Cd2Sn2SiO8 (C2/m)

The starting structure is that of Ga4GeO8 (C2/m), with Ga replaced by equal parts of Cd and Sn and Ge replaced by Si in one ordered arrangement.

How was it computed?
The geometry is from r2SCAN (VASP, 520 eV cutoff) under symmetry constraints. Values from PBEsol (VASP) and the machine-learned potential MACE-MPA-0 follow a separate relaxation.

Computing times, on virtual CPUs of a shared Intel Xeon server
Method | k-points | One run
r2SCAN (VASP) | 9×9×9 | not given
r2SCAN (GPAW) | 9×9×9 | 78 min on 8 CPUs
PBEsol (VASP) | 9×9×9 | not given
r2SCAN+rVV10 (VASP) | 9×9×9 | not given
MACE-MPA-0 | n/a | under 1 s on 1 CPU
One run is the wall time to compute the 13-atom cell from scratch, at fixed geometry with those k-points, plus any analysis of its bands, orbitals and charges, which differs between methods.

A machine-learned potential finds that this structure, once disturbed, distorts and gains at least 68 meV per atom.

What does the calculation predict?
Property | r2SCAN | PBEsol | MACE-MPA-0
Band gap (eV) | 1.58 | 1.02 | n/a
Formation energy (eV/atom) | −1.745 | −1.631 | −1.696
Volume per atom (Å³) | 12.89 | 12.92 | 13.36
Harmonic-mean electron mass (m_e) | 0.251 | 0.225 | n/a

In r2SCAN the gap is direct; the valence edge is mainly O p; the conduction edge is mainly O s, Sn s and Cd s.

What is known of its stability?
At 0 K, MACE-MPA-0 finds it unstable, with imaginary vibration at the zone centre (down to 257i cm⁻¹).

Where are the atoms?
The crystal is monoclinic (C2/m). Its primitive cell in POSCAR format:
Cd2Sn2SiO8
1.0
0 -3.1117 0
-6.3407 1.5558 -0.0572
-0.801 1.5558 -8.5029
O Si Cd Sn
8 1 2 2
Direct
0.8824 0.51 0.2548
0.1176 0.49 0.7452
0.4113 0.8118 0.0108
0.5887 0.1882 0.9892
0.6334 0.8076 0.4592
0.9141 0.0302 0.7981
0.0859 0.9698 0.2019
0.3666 0.1924 0.5408
0 0 0
0.767 0.1752 0.3587
0.233 0.8248 0.6413
0.4785 0.7093 0.2477
0.5215 0.2907 0.7523